Relaxed structures: Ag3GaTe4

One point defect at a time was put into Ag3GaTe4: Te vacancy; B interstitial. The perfect cell has 32 atoms. Its lattice was held, and the atoms relaxed.

A neutral Te vacancy in Ag3GaTe4 (I-42m), 32-atom cell, relaxed in r2SCAN:
31
Lattice="6.2366 -6.2366 0 -6.2366 -6.2366 0 0 6.2366 -12.6739" pbc="T T T"
Ag -0.06 0.06 -12.654
Te 1.587 -4.59 -11.213
Te -1.586 -1.658 -11.164
Te 4.59 -1.587 -11.213
Te 1.658 1.586 -11.164
Ag -2.704 0.397 -9.842
Ag -0.397 2.704 -9.842
Ag 0.07 -3.05 -9.53
Ag 3.05 -0.07 -9.53
Te -1.221 -5.016 -8.1
Te 1.486 -1.486 -7.852
Te -1.539 1.539 -7.716
Ag 3.045 -3.045 -6.295
Ga 0.014 -0.014 -6.287
Ag -2.558 -3.679 -6.161
Ga -0.363 -5.874 -5.862
Te -4.721 -4.68 -4.835
Te -1.557 -1.516 -4.835
Te -1.568 -7.779 -4.67
Te 1.542 -4.669 -4.67
Ag 0.047 -9.389 -3.134
Ag 3.152 -6.284 -3.134
Ag -3.182 -6.176 -3.133
Ag -0.06 -3.054 -3.133
Te 1.534 -7.771 -1.549
Te -1.656 -4.581 -1.524
Te 4.616 -4.616 -1.547
Te 1.591 -1.591 -1.513
Ga 3.048 -9.285 -0.066
Ag 6.219 -6.219 -0.021
Ga 3.108 -3.108 -0.033

A neutral Te vacancy in Ag3GaTe4 (I-42m), 32-atom cell, relaxed in PBEsol:
31
Lattice="6.1587 -6.1587 0 -6.1587 -6.1587 0 0 6.1587 -12.5591" pbc="T T T"
Ag -0.065 0.065 -12.54
Te 1.557 -4.543 -11.096
Te -1.554 -1.63 -11.066
Te 4.543 -1.557 -11.096
Te 1.63 1.554 -11.066
Ag -2.633 0.419 -9.772
Ag -0.419 2.633 -9.772
Ag 0.062 -3.01 -9.448
Ag 3.01 -0.062 -9.448
Te -1.209 -4.95 -8.061
Te 1.489 -1.489 -7.799
Te -1.53 1.53 -7.637
Ag 3.007 -3.007 -6.229
Ga 0.028 -0.028 -6.229
Ag -2.471 -3.688 -6.073
Ga -0.393 -5.765 -5.783
Te -4.643 -4.61 -4.778
Te -1.549 -1.516 -4.778
Te -1.574 -7.702 -4.599
Te 1.543 -4.584 -4.599
Ag 0.05 -9.269 -3.114
Ag 3.11 -6.209 -3.114
Ag -3.137 -6.093 -3.1
Ag -0.065 -3.021 -3.1
Te 1.49 -7.649 -1.552
Te 4.577 -4.577 -1.556
Te -1.628 -4.531 -1.515
Te 1.544 -1.544 -1.519
Ga 2.997 -9.156 -0.067
Ga 3.065 -3.065 -0.057
Ag 6.136 -6.136 -0.009

A neutral B interstitial in Ag3GaTe4 (I-42m), 32-atom cell, relaxed in r2SCAN:
33
Lattice="6.2366 -6.2366 0 -6.2366 -6.2366 0 0 6.2366 -12.6739" pbc="T T T"
Ga -2.522 2.712 -12.185
Ag 0.429 -1.779 -11.925
Te 1.433 1.436 -11.42
Te 1.507 -4.395 -11.187
Te 4.759 -1.463 -11.147
Te -2.103 -1.618 -10.96
Ag 2.937 -0.073 -9.619
Ag -0.026 3.033 -9.598
Ag -0.23 -2.94 -9.371
Ag -3.308 0.329 -9.327
Te -1.695 -4.753 -7.974
Te -4.784 -1.526 -7.947
Te 1.438 -1.453 -7.802
Te -1.437 1.55 -7.782
Ga -0.102 -6.236 -6.507
Ag -3.197 -3.113 -6.358
Ag 3.07 -3.113 -6.372
Ga 0.004 0.035 -6.175
Te 1.338 -4.675 -4.963
Te -1.543 -7.714 -4.915
Te -1.592 -1.51 -4.769
Te -4.737 -4.63 -4.659
Ag 3.282 -5.795 -3.434
Ag -3.094 -6.279 -3.197
Ag -0.12 -3.194 -3.167
Ag 0.083 -9.009 -3.138
Te 1.533 -1.627 -1.655
Te 1.678 -7.342 -1.594
Te 4.732 -4.424 -1.593
Te -1.312 -5.003 -1.372
B 0.46 -5.972 -0.391
Ag -6.157 -6.142 -0.142
Ga 3.04 -3.102 -0.137

A neutral B interstitial in Ag3GaTe4 (I-42m), 32-atom cell, relaxed in PBEsol:
33
Lattice="6.1587 -6.1587 0 -6.1587 -6.1587 0 0 6.1587 -12.5591" pbc="T T T"
Ga -2.75 3.085 -12.412
Ag 0.54 -1.596 -11.568
Te 1.448 1.465 -11.307
Te 1.51 -4.285 -11.061
Te 4.772 -1.408 -11.004
Te -2.06 -1.533 -10.871
Ag 2.839 -0.156 -9.595
Ag 0.002 2.98 -9.51
Ag -0.301 -2.98 -9.293
Ag -3.273 0.355 -9.268
Te -1.737 -4.766 -7.928
Te -4.688 -1.513 -7.905
Te 1.398 -1.508 -7.763
Te -1.425 1.547 -7.728
Ga -0.11 -6.191 -6.436
Ag -3.152 -3.097 -6.325
Ag 3.026 -3.094 -6.307
Ga -0.002 0.008 -6.129
Te 1.347 -4.648 -4.891
Te -1.523 -7.68 -4.831
Te -1.578 -1.557 -4.72
Te -4.628 -4.609 -4.62
Ag 3.184 -5.856 -3.353
Ag 0.111 -8.979 -3.118
Ag -2.991 -6.191 -3.131
Ag -0.069 -3.164 -3.122
Te 4.669 -4.431 -1.627
Te 1.483 -1.533 -1.635
Te 1.665 -7.376 -1.534
Te -1.279 -4.911 -1.379
B 0.433 -5.915 -0.31
Ga 3.052 -3.015 -0.191
Ag 0.086 -12.147 -0.074
